Relaxed structures: ZrTaCN

The amount of Nb in strained ZrTaCN was varied, by putting it in place of one Ta atom in cells of 28 and 16 atoms. In each cell the atoms and the lattice normal to the strained plane relaxed.

ZrTaCN (R3m), under +4.5% of biaxial strain in the (0001) plane, relaxed in PBE (GPAW):
{"group": "R3m", "cell": {"a": 3.353, "c": 15.275}, "sites": [["C", "3a", 0, 0, 0.9955], ["N", "3a", 0, 0, 0.5037], ["Ta", "3a", 0, 0, 0.2528], ["Zr", "3a", 0, 0, 0.748]]}

ZrTaCN (R3m), under +4.5% of biaxial strain in the (0001) plane, relaxed in MS2 (GPAW):
{"group": "R3m", "cell": {"a": 3.353, "c": 15.115}, "sites": [["C", "3a", 0, 0, 0.9954], ["N", "3a", 0, 0, 0.5037], ["Ta", "3a", 0, 0, 0.2525], ["Zr", "3a", 0, 0, 0.7485]]}

Nb substituting for Ta in ZrTaCN (R3m), under +4.5% of biaxial strain in the (0001) plane, 14.3% Nb, relaxed in PBE (GPAW):
{"group": "R3", "cell": {"a": 8.871, "c": 15.283}, "sites": [["C", "3a", 0, 0, 0.9953], ["C", "9b", 0.048, 0.8101, 0.6622], ["C", "9b", 0.1408, 0.4254, 0.9961], ["N", "3a", 0, 0, 0.5039], ["N", "9b", 0.0483, 0.8056, 0.1697], ["N", "9b", 0.1434, 0.4284, 0.5037], ["Nb", "3a", 0, 0, 0.2529], ["Ta", "9b", 0.0478, 0.8078, 0.9197], ["Ta", "9b", 0.1411, 0.4256, 0.2524], ["Zr", "3a", 0, 0, 0.7479], ["Zr", "9b", 0.0478, 0.8116, 0.4137], ["Zr", "9b", 0.1443, 0.4294, 0.7492]]}

Nb substituting for Ta in ZrTaCN (R3m), under +4.5% of biaxial strain in the (0001) plane, 25% Nb, relaxed in PBE (GPAW):
{"group": "R3m", "cell": {"a": 6.706, "c": 15.288}, "sites": [["C", "3a", 0, 0, 0.0041], ["C", "9b", 0.0018, 0.5009, 0.0041], ["N", "3a", 0, 0, 0.4964], ["N", "9b", 0.1694, 0.3387, 0.8302], ["Nb", "3a", 0, 0, 0.7468], ["Ta", "9b", 0.0013, 0.5006, 0.7474], ["Zr", "3a", 0, 0, 0.2524], ["Zr", "9b", 0.0003, 0.5002, 0.2518]]}

Nb substituting for Ta in ZrTaCN (R3m), under +4.5% of biaxial strain in the (0001) plane, 25% Nb, relaxed in MS2 (GPAW):
{"group": "R3m", "cell": {"a": 6.706, "c": 15.135}, "sites": [["C", "3a", 0, 0, 0.0043], ["C", "9b", 0.0027, 0.5013, 0.0042], ["N", "3a", 0, 0, 0.4964], ["N", "9b", 0.1694, 0.3388, 0.8302], ["Nb", "3a", 0, 0, 0.7478], ["Ta", "9b", 0.0009, 0.5005, 0.7476], ["Zr", "3a", 0, 0, 0.2515], ["Zr", "9b", 0.0003, 0.5002, 0.2514]]}
